Y2Sc2InGaN6 (C2)

This crystal was derived from YScInN3 (Imm2; itself made from ScN by substitution) by replacing 50% of the In by Ga in an ordered pattern.

Method
PBEsol: plane-wave DFT (VASP), gave the structure
MACE-MPA-0: machine-learned potential, relaxed for itself

Computing times, on virtual CPUs of a shared server
Method | k-points | One run
PBEsol (VASP) | 6×6×5 | 4.2 min on 2 CPUs
MACE-MPA-0 | n/a | under 1 s on 1 CPU
One run is the wall time to compute the 12-atom cell from scratch, at fixed geometry with those k-points, plus any analysis of its bands, orbitals and charges, which differs between methods.

Structure
data_Y2Sc2InGaN6
_symmetry_space_group_name_H-M 'C2'
_symmetry_Int_Tables_number 5
_cell_length_a 5.661
_cell_length_b 9.764
_cell_length_c 5.662
_cell_angle_alpha 90
_cell_angle_beta 109.29
_cell_angle_gamma 90
loop_
_atom_site_label
_atom_site_fract_x
_atom_site_fract_y
_atom_site_fract_z
N1 0.2357 0.4928 0.2626
N2 0.2446 0.3421 0.7431
N3 0.2477 0.1801 0.2463
Sc1 0 0.8299 0.5
Sc2 0 0.335 0
Y1 0 0.1604 0.5
Y2 0 0.6643 0
Ga1 0 0.479 0.5
In1 0 0.0013 0

Y has 6 N at 2.31 to 2.41 Å; Sc has 6 N at 2.21 to 2.32 Å; In has 6 N at 2.29 to 2.43 Å.

Properties
Property | Method and value
Band gap (eV) | PBEsol gives 1.06
Formation energy (eV/atom) | PBEsol gives −1.247, MACE-MPA-0 gives −1.114
Volume per atom (Å³) | PBEsol gives 12.31, MACE-MPA-0 gives 12.79
Bulk modulus (GPa) | MACE-MPA-0 gives 135
Harmonic-mean electron mass (m_e) | PBEsol gives 0.398
Harmonic-mean hole mass (m_e) | PBEsol gives 0.98

In PBEsol the gap is indirect; the valence edge is mainly N p; the conduction edge is mainly Y d and Sc d.

Stability
At 0 K, MACE-MPA-0 finds no imaginary vibration at the zone centre.